Relaxed structures: NbN

Biaxial strain was applied to NbN in the (0001) plane. Positive strain is tensile. The atoms and the rest of the lattice relaxed, so that the only stress is the imposed one.

NbN (P-6m2), +0.75% biaxial strain in the (0001) plane, relaxed in PBEsol (VASP):
{"group": "P-6m2", "cell": {"a": 2.956, "c": 2.848}, "sites": [["N", "1e", "2/3", "1/3", 0], ["Nb", "1b", 0, 0, 0.5]]}

NbN (P-6m2), +1.5% biaxial strain in the (0001) plane, relaxed in PBEsol (VASP):
{"group": "P-6m2", "cell": {"a": 2.978, "c": 2.84}, "sites": [["N", "1e", "2/3", "1/3", 0], ["Nb", "1b", 0, 0, 0.5]]}

NbN (P-6m2), +2.25% biaxial strain in the (0001) plane, relaxed in PBEsol (VASP):
{"group": "P-6m2", "cell": {"a": 3.0, "c": 2.833}, "sites": [["N", "1e", "2/3", "1/3", 0], ["Nb", "1b", 0, 0, 0.5]]}

NbN (P-6m2), +2.25% biaxial strain in the (0001) plane, other dimensions held, relaxed in PBEsol (VASP):
{"group": "P-6m2", "cell": {"a": 3.0, "c": 2.855}, "sites": [["N", "1e", "2/3", "1/3", 0], ["Nb", "1b", 0, 0, 0.5]]}
